Relaxed structures: W2Ni

In W2Ni, every Ni atom was replaced by Co or Cu. Each began in the structure of W2Ni, and the atoms and the lattice relaxed within its symmetry.

W2Cu (Fm-3m), unstable to distortion according to a learned potential, relaxed in PBE (Quantum ESPRESSO):
{"group": "Fm-3m", "cell": {"a": 5.818}, "sites": [["Cu", "4a", 0, 0, 0], ["W", "8c", 0.25, 0.25, 0.25]]}

W2Cu (Fm-3m), held on the lattice of W2Ni, relaxed in PBEsol (VASP):
{"group": "Fm-3m", "cell": {"a": 5.713}, "sites": [["Cu", "4a", 0, 0, 0], ["W", "8c", 0.25, 0.25, 0.25]]}

W2Cu (Fm-3m), held on the lattice of W2Ni, relaxed in PBE (Quantum ESPRESSO):
{"group": "Fm-3m", "cell": {"a": 5.773}, "sites": [["Cu", "4a", 0, 0, 0], ["W", "8c", 0.25, 0.25, 0.25]]}
